Relaxed structures: ZnPo

In ZnPo, one Zn atom in 16 was replaced by Ag or Au. All runs used one cell of 32 atoms, in which the atoms and the lattice relaxed.

ZnPo (F-43m), relaxed in N12 (VASP):
{"group": "F-43m", "cell": {"a": 6.342}, "sites": [["Po", "4d", 0.25, 0.25, 0.75], ["Zn", "4a", 0, 0, 0]]}

Ag substituting for Zn in ZnPo (F-43m), 1 in 16, relaxed in r2SCAN (our DFT code):
{"group": "I-43m", "cell": {"a": 12.665}, "sites": [["Ag", "2a", 0, 0, 0], ["Po", "8c", 0.1284, 0.1284, 0.8716], ["Po", "24g", 0.1237, 0.1237, 0.3734], ["Zn", "6b", 0, 0, 0.5], ["Zn", "24g", 0.0028, 0.251, 0.749]]}

Ag substituting for Zn in ZnPo (F-43m), 1 in 16, relaxed in PBEsol (our DFT code):
{"group": "I-43m", "cell": {"a": 12.568}, "sites": [["Ag", "2a", 0, 0, 0], ["Po", "8c", 0.1275, 0.1275, 0.8725], ["Po", "24g", 0.124, 0.124, 0.3732], ["Zn", "6b", 0, 0, 0.5], ["Zn", "24g", 0.0027, 0.2508, 0.7492]]}

Ag substituting for Zn in ZnPo (F-43m), 1 in 16, relaxed in N12 (VASP):
{"group": "I-43m", "cell": {"a": 12.697}, "sites": [["Ag", "2a", 0, 0, 0], ["Po", "8c", 0.1281, 0.1281, 0.8719], ["Po", "24g", 0.1236, 0.1236, 0.3735], ["Zn", "6b", 0, 0, 0.5], ["Zn", "24g", 0.003, 0.2511, 0.7489]]}

Ag substituting for Zn in ZnPo (F-43m), 1 in 16, relaxed in HSE06 (our DFT code):
{"group": "I-43m", "cell": {"a": 12.725}, "sites": [["Ag", "2a", 0, 0, 0], ["Po", "8c", 0.1286, 0.1286, 0.8714], ["Po", "24g", 0.1236, 0.1236, 0.3738], ["Zn", "6b", 0, 0, 0.5], ["Zn", "24g", 0.0026, 0.251, 0.749]]}

Au substituting for Zn in ZnPo (F-43m), 1 in 16, relaxed in r2SCAN (our DFT code):
{"group": "I-43m", "cell": {"a": 12.657}, "sites": [["Au", "2a", 0, 0, 0], ["Po", "8c", 0.1274, 0.1274, 0.8726], ["Po", "24g", 0.1239, 0.1239, 0.3737], ["Zn", "6b", 0, 0, 0.5], ["Zn", "24g", 0.0021, 0.2507, 0.7493]]}

Au substituting for Zn in ZnPo (F-43m), 1 in 16, relaxed in PBEsol (our DFT code):
{"group": "I-43m", "cell": {"a": 12.574}, "sites": [["Au", "2a", 0, 0, 0], ["Po", "8c", 0.1269, 0.1269, 0.8731], ["Po", "24g", 0.1242, 0.1242, 0.3734], ["Zn", "6b", 0, 0, 0.5], ["Zn", "24g", 0.0021, 0.2507, 0.7493]]}

Au substituting for Zn in ZnPo (F-43m), 1 in 16, relaxed in N12 (VASP):
{"group": "I-43m", "cell": {"a": 12.696}, "sites": [["Au", "2a", 0, 0, 0], ["Po", "8c", 0.1272, 0.1272, 0.8728], ["Po", "24g", 0.1238, 0.1238, 0.3736], ["Zn", "6b", 0, 0, 0.5], ["Zn", "24g", 0.0025, 0.2509, 0.7491]]}

Au substituting for Zn in ZnPo (F-43m), 1 in 16, relaxed in HSE06 (our DFT code):
{"group": "I-43m", "cell": {"a": 12.713}, "sites": [["Au", "2a", 0, 0, 0], ["Po", "8c", 0.1273, 0.1273, 0.8727], ["Po", "24g", 0.124, 0.124, 0.3741], ["Zn", "6b", 0, 0, 0.5], ["Zn", "24g", 0.0021, 0.2505, 0.7495]]}
